Computed properties of ScZrSi2Bi2 (P4mm)

This crystal was modelled from HfZrGe2As2 (P4mm) by replacing Hf by Sc, then replacing Ge by Si, then replacing As by Bi.

We optimised the atoms and lattice with plane-wave r2SCAN in our DFT code, keeping the symmetry. For comparison we relaxed it with the hybrid HSE06 (our DFT code), PBEsol (our DFT code) and r2SCAN+SOC (our DFT code).

Computing times, on virtual CPUs of a shared AMD EPYC server
Method | k-points | One run
r2SCAN (our DFT code) | 10×10×4 | 59 s on 1 CPU
r2SCAN (VASP) | 10×10×4 | not given
PBEsol (our DFT code) | 10×10×4 | 40 s on 1 CPU
r2SCAN+SOC (our DFT code) | 10×10×4 | 96 s on 2 CPUs
HISS (our DFT code) | 8×8×3 | 1.8 min on 2 CPUs
HSE06 (our DFT code) | 8×8×3 | 92 s on 2 CPUs
One run is the wall time to compute the 6-atom cell from scratch, at fixed geometry with those k-points, plus any analysis of its bands, orbitals and charges, which differs between methods.

HSE06 tends to make a metal's bands too wide and its moments too large, so a GGA is often nearer to measurement. The density of states is a broadened average over interpolated bands, and can be 20% or more from the value at the Fermi level itself.

The crystal is tetragonal (P4mm). Its primitive cell in POSCAR format:
ScZrSi2Bi2
1.0
3.8109 0 0
0 3.8109 0
0 0 9.0178
Si Bi Zr Sc
2 2 1 1
Direct
0.5 0 0.7253
0 0.5 0.7253
0 0 0.3518
0.5 0.5 0.1274
0.5 0.5 0.495
0 0 0.957

Property | Method and value
Formation energy (eV/atom) | r2SCAN gives −0.405, HSE06 gives −0.431, PBEsol gives −0.464, r2SCAN+SOC gives −0.394
Volume per atom (Å³) | r2SCAN gives 21.83, HSE06 gives 21.58, PBEsol gives 21.17, r2SCAN+SOC gives 21.98
Bulk modulus (GPa) | HSE06 gives 85, PBEsol gives 87
Density of states at E_F (states/eV per atom) | r2SCAN gives 0.42, HSE06 gives 0.38, PBEsol gives 0.46, r2SCAN+SOC gives 0.53
Shear modulus (GPa) | HSE06 gives 64, PBEsol gives 65
Debye temperature from elasticity (K) | HSE06 gives 338, PBEsol gives 339
Highest phonon at Γ (cm⁻¹) | r2SCAN gives 309, HSE06 gives 318, PBEsol gives 310

It has no band gap in r2SCAN, and the states at the Fermi level are mainly Sc d, Bi p and Zr d. It has none in HISS or HSE06 either.

At 0 K, r2SCAN finds no imaginary vibration at the zone centre.